Cubic RbMnBO3 from first principles

The starting structure is that of KMgBO3 (P213), with Mg replaced by Mn, and K replaced by Rb.

Method
VASP relaxed the atoms and the lattice in PBE+U, with PBE PAW potentials (B, O, Mn_pv, Rb_sv), a 520 eV cutoff, Gaussian smearing of 0.05 eV, U = 3.9 eV on Mn d and 3×3×3 k-points along the computed cell's own vectors. r2SCAN was run once at that geometry, with no U, from the same starting spins. The spins are collinear and spin–orbit coupling is left out, so no moment has an orbital part. An atom's moment is the part within a sphere round it, so the atoms' moments needn't add up to the cell's. In a test, such moments on V to Ni lay typically 0.2 to 0.4 μB from measured ordered moments. In a test, a search of spin orders like the one below ended with antiparallel spins for three in four known antiferromagnets, and with parallel ones for seven in eight ferromagnets.

Computing times, on virtual CPUs of a shared server
Method | k-points | Work | Runs | Total CPU time
PBE+U (VASP) | 3×3×3 | 1 cell of 24 atoms, relaxed | 6 | 52 min
r2SCAN (VASP) | 3×3×3 | 1 cell of 24 atoms, fixed geometry | 1 | 41 min
A total includes any relaxation, mostly from another method's geometry, and further runs for band edges, spin states, other properties or references, whose cells and meshes can differ.

The PBE+U formation energy is against the pure elements, each relaxed by the same method but with no U on Mn. It includes the fitted corrections of Wang et al. (2021) that the Materials Project uses: −0.687 eV for each O and −1.668 eV for each Mn. In a test on known compounds, such values lay typically 0.05 eV per atom from measured enthalpies, and over 0.18 in one case of ten. It doesn't show whether the crystal is stable against other compounds.

Results
Property | Method and value
Net spin moment of the 24-atom cell | PBE+U gives 0.00 μB, r2SCAN gives 0.00 μB
Formation energy | PBE+U gives −2.420 eV/atom
Volume | PBE+U gives 15.82 Å³ per atom

In PBE+U the state given has antiparallel spins that cancel, and a gap at the computed k-points. Its spins started with sizes of 5 μB on Mn. The crystal was first relaxed from a start with parallel spins, and two other patterns of signs were then tried at that geometry. The lower lay 26 meV per atom of Mn below the first state, so it was relaxed in its turn and is the one given. The first had parallel spins, with a net moment of 20.00 μB for this cell. An order that wasn't tried may lie lower. The relaxation kept the symmetry of the atoms and their starting spins. Any distortions of under 0.02 Å were then averaged out.

Structure
The crystal is cubic (P213). Its 24-atom cell in JSON:
{"lattice_angstrom": [[7.2407, 0.0, 0.0], [0.0, 7.2407, 0.0], [0.0, 0.0, 7.2407]], "species": ["B", "B", "B", "B", "O", "O", "O", "O", "O", "O", "O", "O", "O", "O", "O", "O", "Mn", "Mn", "Mn", "Mn", "Rb", "Rb", "Rb", "Rb"], "fractional": [[0.0948, 0.5948, 0.9052], [0.5948, 0.9052, 0.0948], [0.9052, 0.0948, 0.5948], [0.4052, 0.4052, 0.4052], [0.9669, 0.5846, 0.7622], [0.2378, 0.4669, 0.9154], [0.0846, 0.7378, 0.0331], [0.4669, 0.9154, 0.2378], [0.7378, 0.0331, 0.0846], [0.5846, 0.7622, 0.9669], [0.0331, 0.0846, 0.7378], [0.7622, 0.9669, 0.5846], [0.9154, 0.2378, 0.4669], [0.5331, 0.4154, 0.2622], [0.2622, 0.5331, 0.4154], [0.4154, 0.2622, 0.5331], [0.6449, 0.1449, 0.3551], [0.1449, 0.3551, 0.6449], [0.3551, 0.6449, 0.1449], [0.8551, 0.8551, 0.8551], [0.3653, 0.8653, 0.6347], [0.8653, 0.6347, 0.3653], [0.6347, 0.3653, 0.8653], [0.1347, 0.1347, 0.1347]]}

Spin moments in μB, in the same order of atoms:
PBE+U: 0.00 0.00 0.00 0.00 0.00 0.00 −0.03 0.00 0.00 −0.03 0.00 0.00 0.03 0.00 0.00 0.03 4.62 4.62 −4.62 −4.62 0.00 0.00 0.00 0.00
r2SCAN: 0.00 0.00 0.00 0.00 0.00 0.00 −0.05 0.00 0.00 −0.05 0.00 0.00 0.05 0.00 0.00 0.05 4.54 4.54 −4.54 −4.54 0.00 0.00 0.00 0.00